Relaxed structures: Si2GeN4

One point defect at a time was put into Si2GeN4: Si vacancy (site 1 of 2); Ge interstitial; O interstitial. The perfect cell has 28 atoms. Its lattice was held, and the atoms relaxed.

A neutral Si vacancy (site 1 of 2) in Si2GeN4 (P21/m), 28-atom cell, spin-polarized, relaxed in PBEsol (VASP):
27
Lattice="0 0 5.9297 7.7418 0.0152 0 -3.8577 6.7475 0" pbc="T T T"
Ge 5.275 1.128 0.741
N -0.973 2.233 0.741
N 3.921 2.34 0.741
Si 4.042 4.061 0.741
N 2.451 4.726 0.741
N -1.26 6.668 0.741
N 5.325 0.103 2.231
Si -0.185 2.737 2.225
N 0.037 4.452 2.227
N 4.835 4.533 2.224
Si 1.624 5.122 2.227
Ge -1.397 5.614 2.198
N 1.359 2.047 2.357
Ge 5.282 1.151 3.706
Si 2.263 1.57 3.706
N -1.045 2.303 3.706
N 3.842 2.303 3.706
Si 4.058 4.036 3.706
N 2.463 4.715 3.706
N -1.369 6.609 3.706
N 1.359 2.047 5.055
N 5.325 0.103 5.181
Si -0.185 2.737 5.187
N 0.037 4.452 5.185
N 4.835 4.533 5.188
Si 1.624 5.122 5.185
Ge -1.397 5.614 5.214

A neutral Ge interstitial in Si2GeN4 (P21/m), 28-atom cell, relaxed in PBEsol (VASP):
{"group": "P-1", "cell": {"a": 5.93, "b": 7.742, "c": 7.772, "alpha": 119.64, "beta": 90.0, "gamma": 90.0}, "sites": [["Ge", "1a", 0, 0, 0], ["Ge", "2i", 0.1334, 0.2384, 0.8321], ["Ge", "2i", 0.3705, 0.7663, 0.166], ["N", "2i", 0.1173, 0.6859, 0.0075], ["N", "2i", 0.1204, 0.9607, 0.6686], ["N", "2i", 0.126, 0.3577, 0.3265], ["N", "2i", 0.1319, 0.3264, 0.6545], ["N", "2i", 0.3703, 0.668, 0.3384], ["N", "2i", 0.3754, 0.6633, 0.6923], ["N", "2i", 0.3808, 0.3174, 0.9891], ["N", "2i", 0.3821, 0.0374, 0.3377], ["Si", "2i", 0.1257, 0.5775, 0.7458], ["Si", "2i", 0.1329, 0.1738, 0.3972], ["Si", "2i", 0.3718, 0.8224, 0.5921], ["Si", "2i", 0.3758, 0.4139, 0.2434]]}

A neutral O interstitial in Si2GeN4 (P21/m), 28-atom cell, relaxed in PBEsol (VASP):
29
Lattice="0 0 5.9297 7.7418 0.0152 0 -3.8577 6.7475 0" pbc="T T T"
Ge 5.239 1.214 0.699
N 3.775 2.277 0.743
Si 4.028 3.995 0.744
N 2.383 4.548 0.711
Si 2.173 1.598 0.755
N -1.05 2.316 0.754
N -1.428 6.628 0.762
N 5.361 0.172 2.236
N 1.355 2.026 2.236
Si -0.221 2.769 2.236
N 0.066 4.482 2.236
N 4.822 4.468 2.236
Si 1.733 5.106 2.236
Ge -1.422 5.558 2.236
O 2.937 6.524 2.236
Si 2.173 1.598 3.718
N -1.05 2.316 3.718
N 3.775 2.277 3.73
Si 4.028 3.995 3.729
N -1.428 6.628 3.71
Ge 5.239 1.214 3.773
N 2.383 4.548 3.761
N 5.337 0.091 5.201
N 1.328 1.986 5.201
Si -0.234 2.754 5.201
N -0.007 4.461 5.201
N 4.821 4.497 5.201
Si 1.593 5.086 5.201
Ge -1.439 5.589 5.201
